Relaxed structures: Pb3SnSeTe2S

Biaxial strain was applied to Pb3SnSeTe2S in the (001) plane. Positive strain is tensile. Indices refer to the conventional cell of the ordered crystal (Pmm2). The atoms and the rest of the lattice relaxed, so that the only stress is the imposed one.

Pb3SnSeTe2S (Pmm2), unstable to distortion according to a learned potential, relaxed in HSE06 (VASP):
{"group": "Pmm2", "cell": {"a": 4.395, "b": 6.317, "c": 8.885}, "sites": [["Pb", "1b", 0, 0.5, 0.5084], ["Pb", "1c", 0.5, 0, 0.2195], ["Pb", "1c", 0.5, 0, 0.7639], ["S", "1a", 0, 0, 0.0014], ["Se", "1d", 0.5, 0.5, 0.767], ["Sn", "1b", 0, 0.5, 0.9852], ["Te", "1a", 0, 0, 0.5037], ["Te", "1d", 0.5, 0.5, 0.251]]}

Pb3SnSeTe2S (Pmm2), unstable to distortion according to a learned potential, relaxed in PBEsol (VASP):
{"group": "Pmm2", "cell": {"a": 4.351, "b": 6.254, "c": 8.734}, "sites": [["Pb", "1b", 0, 0.5, 0.5148], ["Pb", "1c", 0.5, 0, 0.2234], ["Pb", "1c", 0.5, 0, 0.7677], ["S", "1a", 0, 0, 0.9978], ["Se", "1d", 0.5, 0.5, 0.761], ["Sn", "1b", 0, 0.5, 0.9891], ["Te", "1a", 0, 0, 0.4989], ["Te", "1d", 0.5, 0.5, 0.2472]]}

Pb3SnSeTe2S (Pmm2), unstable to distortion according to a learned potential, relaxed in r2SCAN (VASP):
{"group": "Pmm2", "cell": {"a": 4.404, "b": 6.344, "c": 8.9}, "sites": [["Pb", "1b", 0, 0.5, 0.507], ["Pb", "1c", 0.5, 0, 0.2187], ["Pb", "1c", 0.5, 0, 0.7633], ["S", "1a", 0, 0, 0.0021], ["Se", "1d", 0.5, 0.5, 0.7684], ["Sn", "1b", 0, 0.5, 0.9841], ["Te", "1a", 0, 0, 0.5045], ["Te", "1d", 0.5, 0.5, 0.2519]]}

Pb3SnSeTe2S (Pmm2), -1.6% biaxial strain in the (001) plane, relaxed in PBEsol (VASP):
{"group": "Pmm2", "cell": {"a": 4.281, "b": 6.154, "c": 8.842}, "sites": [["Pb", "1b", 0, 0.5, 0.5175], ["Pb", "1c", 0.5, 0, 0.2215], ["Pb", "1c", 0.5, 0, 0.7655], ["S", "1a", 0, 0, 0.9963], ["Se", "1d", 0.5, 0.5, 0.7618], ["Sn", "1b", 0, 0.5, 0.9919], ["Te", "1a", 0, 0, 0.4967], ["Te", "1d", 0.5, 0.5, 0.2487]]}

Pb3SnSeTe2S (Pmm2), -0.8% biaxial strain in the (001) plane, relaxed in PBEsol (VASP):
{"group": "Pmm2", "cell": {"a": 4.316, "b": 6.205, "c": 8.79}, "sites": [["Pb", "1b", 0, 0.5, 0.5166], ["Pb", "1c", 0.5, 0, 0.2228], ["Pb", "1c", 0.5, 0, 0.7669], ["S", "1a", 0, 0, 0.9967], ["Se", "1d", 0.5, 0.5, 0.761], ["Sn", "1b", 0, 0.5, 0.991], ["Te", "1a", 0, 0, 0.4974], ["Te", "1d", 0.5, 0.5, 0.2477]]}

Pb3SnSeTe2S (Pmm2), +0.8% biaxial strain in the (001) plane, relaxed in HSE06 (VASP):
{"group": "Pmm2", "cell": {"a": 4.435, "b": 6.366, "c": 8.824}, "sites": [["Pb", "1b", 0, 0.5, 0.509], ["Pb", "1c", 0.5, 0, 0.2211], ["Pb", "1c", 0.5, 0, 0.7653], ["S", "1a", 0, 0, 0.0007], ["Se", "1d", 0.5, 0.5, 0.7658], ["Sn", "1b", 0, 0.5, 0.9852], ["Te", "1a", 0, 0, 0.5031], ["Te", "1d", 0.5, 0.5, 0.2498]]}

Pb3SnSeTe2S (Pmm2), +0.8% biaxial strain in the (001) plane, relaxed in PBEsol (VASP):
{"group": "Pmm2", "cell": {"a": 4.386, "b": 6.305, "c": 8.685}, "sites": [["Pb", "1b", 0, 0.5, 0.5141], ["Pb", "1c", 0.5, 0, 0.2238], ["Pb", "1c", 0.5, 0, 0.7681], ["S", "1a", 0, 0, 0.9982], ["Se", "1d", 0.5, 0.5, 0.761], ["Sn", "1b", 0, 0.5, 0.9882], ["Te", "1a", 0, 0, 0.4995], ["Te", "1d", 0.5, 0.5, 0.247]]}

Pb3SnSeTe2S (Pmm2), +0.8% biaxial strain in the (001) plane, relaxed in r2SCAN (VASP):
{"group": "Pmm2", "cell": {"a": 4.445, "b": 6.393, "c": 8.838}, "sites": [["Pb", "1b", 0, 0.5, 0.5075], ["Pb", "1c", 0.5, 0, 0.22], ["Pb", "1c", 0.5, 0, 0.7645], ["S", "1a", 0, 0, 0.0016], ["Se", "1d", 0.5, 0.5, 0.7673], ["Sn", "1b", 0, 0.5, 0.984], ["Te", "1a", 0, 0, 0.504], ["Te", "1d", 0.5, 0.5, 0.251]]}

Pb3SnSeTe2S (Pmm2), +1.6% biaxial strain in the (001) plane, relaxed in HSE06 (VASP):
{"group": "Pmm2", "cell": {"a": 4.471, "b": 6.417, "c": 8.771}, "sites": [["Pb", "1b", 0, 0.5, 0.5094], ["Pb", "1c", 0.5, 0, 0.2226], ["Pb", "1c", 0.5, 0, 0.7667], ["S", "1a", 0, 0, 0.9999], ["Se", "1d", 0.5, 0.5, 0.7648], ["Sn", "1b", 0, 0.5, 0.9851], ["Te", "1a", 0, 0, 0.5025], ["Te", "1d", 0.5, 0.5, 0.2489]]}

Pb3SnSeTe2S (Pmm2), +1.6% biaxial strain in the (001) plane, relaxed in PBEsol (VASP):
{"group": "Pmm2", "cell": {"a": 4.42, "b": 6.355, "c": 8.635}, "sites": [["Pb", "1b", 0, 0.5, 0.5141], ["Pb", "1c", 0.5, 0, 0.2244], ["Pb", "1c", 0.5, 0, 0.7691], ["S", "1a", 0, 0, 0.9981], ["Se", "1d", 0.5, 0.5, 0.7604], ["Sn", "1b", 0, 0.5, 0.988], ["Te", "1a", 0, 0, 0.4996], ["Te", "1d", 0.5, 0.5, 0.2464]]}

Pb3SnSeTe2S (Pmm2), +1.6% biaxial strain in the (001) plane, relaxed in r2SCAN (VASP):
{"group": "Pmm2", "cell": {"a": 4.48, "b": 6.444, "c": 8.779}, "sites": [["Pb", "1b", 0, 0.5, 0.5092], ["Pb", "1c", 0.5, 0, 0.2226], ["Pb", "1c", 0.5, 0, 0.7668], ["S", "1a", 0, 0, 0.0001], ["Se", "1d", 0.5, 0.5, 0.765], ["Sn", "1b", 0, 0.5, 0.9848], ["Te", "1a", 0, 0, 0.5028], ["Te", "1d", 0.5, 0.5, 0.2488]]}

Pb3SnSeTe2S (Pmm2), +1.6% biaxial strain in the (001) plane, other dimensions held, relaxed in HSE06 (VASP):
{"group": "Pmm2", "cell": {"a": 4.471, "b": 6.417, "c": 8.854}, "sites": [["Pb", "1b", 0, 0.5, 0.5057], ["Pb", "1c", 0.5, 0, 0.2179], ["Pb", "1c", 0.5, 0, 0.7629], ["S", "1a", 0, 0, 0.0032], ["Se", "1d", 0.5, 0.5, 0.7691], ["Sn", "1b", 0, 0.5, 0.9831], ["Te", "1a", 0, 0, 0.5058], ["Te", "1d", 0.5, 0.5, 0.2522]]}

Pb3SnSeTe2S (Pmm2), +1.6% biaxial strain in the (001) plane, other dimensions held, relaxed in PBEsol (VASP):
{"group": "Pmm2", "cell": {"a": 4.42, "b": 6.355, "c": 8.733}, "sites": [["Pb", "1b", 0, 0.5, 0.5135], ["Pb", "1c", 0.5, 0, 0.2235], ["Pb", "1c", 0.5, 0, 0.768], ["S", "1a", 0, 0, 0.9985], ["Se", "1d", 0.5, 0.5, 0.7615], ["Sn", "1b", 0, 0.5, 0.9878], ["Te", "1a", 0, 0, 0.5001], ["Te", "1d", 0.5, 0.5, 0.2471]]}

Pb3SnSeTe2S (Pmm2), +1.6% biaxial strain in the (001) plane, other dimensions held, relaxed in r2SCAN (VASP):
{"group": "Pmm2", "cell": {"a": 4.48, "b": 6.444, "c": 8.861}, "sites": [["Pb", "1b", 0, 0.5, 0.5046], ["Pb", "1c", 0.5, 0, 0.2176], ["Pb", "1c", 0.5, 0, 0.7628], ["S", "1a", 0, 0, 0.0038], ["Se", "1d", 0.5, 0.5, 0.77], ["Sn", "1b", 0, 0.5, 0.9819], ["Te", "1a", 0, 0, 0.5065], ["Te", "1d", 0.5, 0.5, 0.2529]]}
